Crystal record: Sc2Ti2Sn2N (I4/mmm)

The starting structure is a calculated one from the Alexandria database (agm004539995).

How was it computed?
r2SCAN: meta-GGA DFT (VASP), gave the structure
HSE06: hybrid DFT (VASP), at the r2SCAN geometry
PBEsol: plane-wave DFT (VASP), relaxed for itself
MACE-MPA-0: machine-learned potential, relaxed for itself

Computing times, on virtual CPUs of a shared Intel Xeon server
Method | k-points | One run
r2SCAN (VASP) | 10×10×10 | not given
r2SCAN (GPAW) | 10×10×10 | 31 min on 8 CPUs
PBEsol (VASP) | 10×10×10 | not given
TASK (VASP) | 10×10×10 | not given
r2SCAN+rVV10 (VASP) | 10×10×10 | not given
HSE06 (VASP) | 10×10×10 | not given
MACE-MPA-0 | n/a | under 1 s on 1 CPU
PBEsol+DMFT (w2dynamics) | 8×8×8 | not given
One run is the wall time to compute the 7-atom cell from scratch, at fixed geometry with those k-points, plus any analysis of its bands, orbitals and charges, which differs between methods. HSE06 (VASP) takes its exact exchange from every second k-point along each axis. DMFT's k-points and times are for primitive cells, which can have fewer atoms, and one run covers its bands and all the iterations of its loop.

HSE06 tends to make a metal's bands too wide and its moments too large, so a GGA is often nearer to measurement. The density of states is a broadened average over interpolated bands, and can be 20% or more from the value at the Fermi level itself. The k-mesh alone can make changes of about 3% in the density of states, so its trend here is hardly resolved.

Where are the atoms?
The crystal is tetragonal (I4/mmm). Its primitive cell in fractional coordinates:
a, b, c = 4.173, 4.173, 7.997 Å; α, β, γ = 105.12°, 74.88°, 90°
N 0 0 0
Sc 0.1549 0.8451 0.6902
Sc 0.8451 0.1549 0.3098
Ti 0.5 0 0
Ti 0 0.5 0
Sn 0.3588 0.6412 0.2824
Sn 0.6412 0.3588 0.7176

What does the calculation predict?
Property | Method and value
Formation energy (eV/atom) | r2SCAN gives −1.063, PBEsol gives −1.069, MACE-MPA-0 gives −0.959
Volume per atom (Å³) | r2SCAN gives 18.49, PBEsol gives 17.94, MACE-MPA-0 gives 18.88
Bulk modulus (GPa) | MACE-MPA-0 gives 68
Density of states at E_F (states/eV per atom) | r2SCAN gives 0.73, HSE06 gives 0.53, PBEsol gives 0.74

It has no band gap in r2SCAN, and the states at the Fermi level are mainly Ti d and Sc d. It has none in HSE06 either. Dynamical mean-field theory (PBEsol+DMFT in w2dynamics; U = 4.6 eV and J = 0.57 eV on Ti d; a static U of 6 eV on N p) describes the paramagnet at 600 K. Such results depend on U and J, and some true Mott insulators stay metals. The paramagnet is a Fermi liquid. It has a mass enhancement of 1.2 and no large unscreened d moment.

What is known of its stability?
At 0 K, MACE-MPA-0 finds no imaginary vibration in a supercell of 28 atoms.